Computed properties of Na2YAgIBr5 (P1)

This crystal was modelled from Na2YAgI6 (R3) by replacing 83.3% of the I by Br in an ordered pattern. Relaxed with PBEsol (GPAW) in place of PBEsol (our DFT code), this cell has proportions that differ by 4%, so its geometry is uncertain.

How was it computed?
Our DFT code relaxed the cell in PBEsol, with our DFT code's soft PAW datasets, plane waves to 420 eV, Gaussian smearing of 0.02 eV. A copy was also relaxed with the hybrid HSE06 (our DFT code) and the machine-learned potential MACE-MPA-0.

Computing times, on virtual CPUs of a shared AMD EPYC server
Method | k-points | One run
PBEsol (our DFT code) | 4×4×4 | 72 s on 1 CPU
r2SCANh (VASP) | 2×2×2 | not given
HSE06 (our DFT code) | 2×2×2 | 57 s on 1 CPU
MACE-MPA-0 | n/a | under 1 s on 1 CPU
One run is the wall time to compute the 10-atom cell from scratch, at fixed geometry with those k-points, plus any analysis of its bands, orbitals and charges, which differs between methods. Semilocal runs correct the energies, forces and stresses of HSE06 (our DFT code) for a coarse k-mesh, and a single run's time leaves them out.

Spin-orbit coupling is left out of the properties listed below, though the crystal holds I. The formation energy's elemental references include the Br2 molecule and the I2 molecule. The HSE06 k-mesh is coarse, which can put its gap about 0.05 eV off.

Where are the atoms?
The crystal is triclinic (P1). Its primitive cell in POSCAR format:
Na2YAgIBr5
1.0
3.6957 2.2812 6.9522
-3.6042 2.2403 6.9158
0.0102 -4.0966 6.8021
Na Y Ag Br I
2 1 1 5 1
Direct
0.9835 0.9956 0.0195
0.5252 0.5276 0.5139
0.189 0.1961 0.201
0.8061 0.7727 0.7829
0.9342 0.2773 0.586
0.2478 0.5846 0.9427
0.5721 0.9449 0.2747
0.1277 0.8 0.3988
0.8051 0.3973 0.1147
0.4133 0.108 0.7698

What does the calculation predict?
Property | Method and value
Band gap (eV) | PBEsol gives 3.15, HSE06 gives 4.44
Formation energy (eV/atom) | PBEsol gives −1.513, HSE06 gives −1.634, MACE-MPA-0 gives −1.559
Volume per atom (Å³) | PBEsol gives 31.96, HSE06 gives 33.82, MACE-MPA-0 gives 34.96
Bulk modulus (GPa) | HSE06 gives 12, MACE-MPA-0 gives 11

In PBEsol the gap is direct; the valence edge is mainly Br p and Ag d. r2SCAN in our DFT code has no result, as it relaxes the crystal to another structure.

What is known of its stability?
At 0 K, PBEsol finds almost no stiffness against one strain, though HSE06 finds no imaginary vibration at the zone centre.